Relaxed structures: NbC

One point defect at a time was put into NbC: C vacancy; Nb vacancy; C interstitial. The perfect cell has 32 atoms. Its lattice was held, and the atoms relaxed.

A neutral C interstitial in NbC (F-43m), 32-atom cell, relaxed in PBE (VASP):
{"group": "R3m", "cell": {"a": 13.681, "c": 8.378}, "sites": [["C", "3a", 0, 0, 0.004], ["C", "3a", 0, 0, 0.1817], ["C", "9b", 0.0067, 0.5034, 0.9965], ["C", "9b", 0.0813, 0.1625, 0.6533], ["C", "9b", 0.1897, 0.0948, 0.343], ["C", "18c", 0.0825, 0.4107, 0.6568], ["Nb", "3a", 0, 0, 0.7516], ["Nb", "9b", 0.0178, 0.5089, 0.7487], ["Nb", "9b", 0.0767, 0.1533, 0.3938], ["Nb", "9b", 0.1748, 0.0874, 0.0887], ["Nb", "18c", 0.0886, 0.4194, 0.4083]]}
